Computed properties of BaSrCu3O5 (C2/m)

BaSrCu3O5 was derived from Sr2Cu3O5 (Cmmm) by replacing 50% of the Sr by Ba in an ordered pattern, then rearranging the Ba and Sr atoms into a pattern of space group C2/m.

How was it computed?
We optimised the atoms and lattice with plane-wave r2SCAN in VASP, keeping the symmetry. For comparison we relaxed it with the machine-learned potential SevenNet-l3i5.

Computing times, on virtual CPUs of a shared Intel Xeon server
Method | k-points | One run
r2SCAN (VASP) | 6×6×3 | not given
r2SCAN (GPAW) | 6×6×3 | 46 min on 8 CPUs
r2SCAN-L (VASP) | 6×6×3 | not given
SevenNet-l3i5 | n/a | 1.3 s on 1 CPU
One run is the wall time to compute the 20-atom cell from scratch, at fixed geometry with those k-points, plus any analysis of its bands, orbitals and charges, which differs between methods.

The density of states is a broadened average over interpolated bands, and can be 20% or more from the value at the Fermi level itself. The k-mesh alone can make changes of about 3% in the density of states, so its trend here is hardly resolved.

Where are the atoms?
The crystal is monoclinic, C2/m (No. 12), with a = 7.888 Å, b = 7.350 Å, c = 9.947 Å, β = 101.4°. Its sites are O 4f (1/4, 1/4, 1/2), 8j (0.148, 0.235, 0.091), 8j (0.449, 0.251, 0.297); Cu 4h (0, 0.249, 1/2), 8j (0.401, 0.256, 0.102); Ba 4i (0.697, 0, 0.294); Sr 4i (0.200, 0, 0.297).

What does the calculation predict?
Property | Method and value
Formation energy (eV/atom) | r2SCAN gives −1.654, SevenNet-l3i5 gives −1.435
Volume per atom (Å³) | r2SCAN gives 14.13, SevenNet-l3i5 gives 14.57
Bulk modulus (GPa) | SevenNet-l3i5 gives 92
Density of states within 0.4 eV of E_F (states/eV per atom) | r2SCAN gives 0.26

It has no band gap in r2SCAN, and the states at the Fermi level are mainly Cu d and O p. The hybrid HSE06 in the program VASP has no result, as it failed a test of convergence. PBEsol+DMFT in the program w2dynamics has no result, as it moved more charge than its fixed density allows.

What is known of its stability?
At 0 K, SevenNet-l3i5 finds no imaginary vibration in a supercell of 80 atoms. In r2SCAN another ordering, of space group C2/m, lies 4 meV/atom lower.